Relaxed structures: GdMn2Si2

Films of GdMn2Si2 with (100) faces were cut to different thicknesses. Each has the bulk's composition, and bare surfaces. The in-plane lattice was held at the bulk's, and all atoms relaxed.

The (100) surface of GdMn2Si2 (I4/mmm), 3.9 Å film, spin-polarized, relaxed in PBEsol:
10
Lattice="10.267 0 0 0 3.8555 0 0 0 14.9277" pbc="T T F"
Si 1.259 1.928 6.307
Si 9.008 1.928 6.307
Mn 2.547 0 6.597
Mn 7.72 0 6.597
Gd 5.133 1.928 6.85
Gd 0 0 8.078
Mn 2.586 1.928 8.331
Mn 7.68 1.928 8.331
Si 3.874 0 8.621
Si 6.393 0 8.621

The (100) surface of GdMn2Si2 (I4/mmm), 3.9 Å film, spin-polarized, relaxed in r2SCAN:
10
Lattice="10.5435 0 0 0 3.9007 0 0 0 14.9277" pbc="T T F"
Mn 2.657 0 6.41
Mn 7.886 0 6.41
Si 1.246 1.95 6.436
Si 9.298 1.95 6.436
Gd 5.272 1.95 6.72
Gd 0 0 8.207
Si 4.026 0 8.492
Si 6.517 0 8.492
Mn 2.615 1.95 8.518
Mn 7.929 1.95 8.518

The (100) surface of GdMn2Si2 (I4/mmm), 5.8 Å film, spin-polarized, relaxed in PBEsol:
15
Lattice="10.267 0 0 0 3.8555 0 0 0 16.8555" pbc="T T F"
Si 1.23 1.928 6.507
Gd 5.133 1.928 6.547
Si 9.037 1.928 6.507
Mn 2.536 0 6.631
Mn 7.731 0 6.631
Gd 0 0 8.428
Si 3.954 0 8.428
Si 6.313 0 8.428
Mn 2.62 1.928 8.428
Mn 7.647 1.928 8.428
Mn 2.536 0 10.225
Mn 7.731 0 10.225
Si 1.23 1.928 10.348
Gd 5.133 1.928 10.308
Si 9.037 1.928 10.348

The (100) surface of GdMn2Si2 (I4/mmm), 5.8 Å film, spin-polarized, relaxed in r2SCAN (doubtful):
15
Lattice="10.5435 0 0 0 3.9007 0 0 0 16.8555" pbc="T T F"
Si 1.208 1.95 6.344
Si 9.335 1.95 6.344
Mn 2.61 0 6.417
Mn 7.933 0 6.417
Gd 5.272 1.95 6.495
Gd 0 0 8.428
Si 4.076 0 8.428
Si 6.468 0 8.428
Mn 2.596 1.95 8.428
Mn 7.948 1.95 8.428
Mn 2.61 0 10.439
Mn 7.933 0 10.439
Gd 5.272 1.95 10.36
Si 1.208 1.95 10.512
Si 9.335 1.95 10.512

The (100) surface of GdMn2Si2 (I4/mmm), 7.7 Å film, spin-polarized, relaxed in PBEsol:
20
Lattice="10.267 0 0 0 3.8555 0 0 0 18.7832" pbc="T T F"
Si 1.26 1.928 6.461
Si 9.007 1.928 6.461
Mn 2.566 0 6.634
Mn 7.701 0 6.634
Gd 5.133 1.928 6.65
Gd 0 0 8.324
Mn 2.614 1.928 8.425
Mn 7.653 1.928 8.425
Si 3.927 0 8.531
Si 6.34 0 8.531
Si 1.207 1.928 10.252
Si 9.06 1.928 10.252
Mn 2.519 0 10.358
Mn 7.748 0 10.358
Gd 5.133 1.928 10.459
Gd 0 0 12.133
Mn 2.568 1.928 12.149
Mn 7.699 1.928 12.149
Si 3.873 0 12.322
Si 6.394 0 12.322

The (100) surface of GdMn2Si2 (I4/mmm), 7.7 Å film, spin-polarized, relaxed in r2SCAN (doubtful):
20
Lattice="10.5435 0 0 0 3.9007 0 0 0 18.7832" pbc="T T F"
Mn 2.61 0 6.348
Mn 7.933 0 6.348
Si 1.195 1.95 6.293
Si 9.348 1.95 6.293
Gd 5.272 1.95 6.459
Gd 0 0 8.35
Si 4.071 0 8.369
Si 6.472 0 8.369
Mn 2.593 1.95 8.377
Mn 7.95 1.95 8.377
Mn 2.678 0 10.406
Mn 7.865 0 10.406
Si 1.201 1.95 10.414
Gd 5.272 1.95 10.433
Si 9.343 1.95 10.414
Gd 0 0 12.324
Mn 2.662 1.95 12.435
Mn 7.882 1.95 12.435
Si 4.076 0 12.491
Si 6.467 0 12.491
